Hexagonal Ti4AlO2S from first principles

This crystal was derived from Ti4AlC2S (P-6m2) by replacing C by O.

We optimised the atoms and lattice with plane-wave r2SCAN in our DFT code, keeping the symmetry. For comparison we relaxed it with the hybrid HSE06 (our DFT code).

Computing times, on virtual CPUs of a shared AMD EPYC server
Method | k-points | One run
r2SCAN (our DFT code) | 14×14×3 | 36 s on 1 CPU
r2SCAN-L (VASP) | 14×14×3 | not given
rSCAN (VASP) | 14×14×3 | not given
HSE06 (our DFT code) | 11×11×3 | 32 s on 4 CPUs
HSE12s (our DFT code) | 11×11×3 | 38 s on 4 CPUs
RPA@r2SCAN (VASP) | n/a | not given
One run is the wall time to compute the 8-atom cell from scratch, at fixed geometry with those k-points, plus any analysis of its bands, orbitals and charges, which differs between methods. The RPA's time for a cell covers about twenty starts of its program, on the primitive cell and several k-meshes, which count as one run.

The formation energy's elemental references include the S8 molecule. The resistivity is only the part that phonons cause in a perfect, ordered crystal, by the Boltzmann equation with harmonic phonons and no thermal expansion. In tests, half of 74 compounds measured 1.1 to 2 times r2SCAN's value, or 1.2 to 2.1 times PBEsol's, in part from their defects. A quarter measured more, carbides often several times as much, and a few about a third less than was computed. Oxides are less sure: in IrO₂, both functionals give only about a quarter of a clean crystal's value. With a mean free path under about 3 nm a real metal's resistivity begins to saturate. That is left out, and may be why PBEsol puts titanium's and vanadium's about 25% high. Vanadium's is 60% high in r2SCAN, which makes its coupling too strong. The mean over directions is the inverse of the mean conductivity, and is near a polycrystal's value. HSE06 tends to make a metal's bands too wide and its moments too large, so a GGA is often nearer to measurement.

The crystal is hexagonal (P-6m2). Its primitive cell in JSON:
{"lattice_angstrom": [[2.9745, 0.0, 0.0], [-1.4872, 2.576, 0.0], [0.0, 0.0, 12.9966]], "species": ["O", "O", "Al", "S", "Ti", "Ti", "Ti", "Ti"], "fractional": [[0.6667, 0.3333, 0.2678], [0.6667, 0.3333, 0.7322], [0.0, 0.0, 0.0], [0.3333, 0.6667, 0.5], [0.0, 0.0, 0.3704], [0.0, 0.0, 0.6296], [0.3333, 0.6667, 0.167], [0.3333, 0.6667, 0.833]]}

Method | Formation energy (eV/atom) | Volume per atom (Å³) | Resistivity from phonons at 300 K (mean over directions), in μΩ cm | Bulk modulus (GPa)
r2SCAN | −1.760 | 12.45 | 116.9 | n/a
HSE06 | −1.657 | 12.23 | n/a | 181

It has no band gap in r2SCAN, and the states at the Fermi level are mainly Ti d. It has none in HSE06 or HSE12s either.

At 0 K, r2SCAN finds no imaginary vibration in a supercell of 400 atoms, though the machine-learned potential MACE-MPA-0 finds it unstable, with imaginary vibration in a supercell of 32 atoms (down to 84i cm⁻¹). The RPA's numerical error is about 5 meV per atom in a crystal with a clear gap and 15 in one without, or at times three times that, so it doesn't resolve smaller differences. In RPA@r2SCAN (VASP), at the r2SCAN geometry, this crystal's formation energy from the elements is −1.727 eV/atom.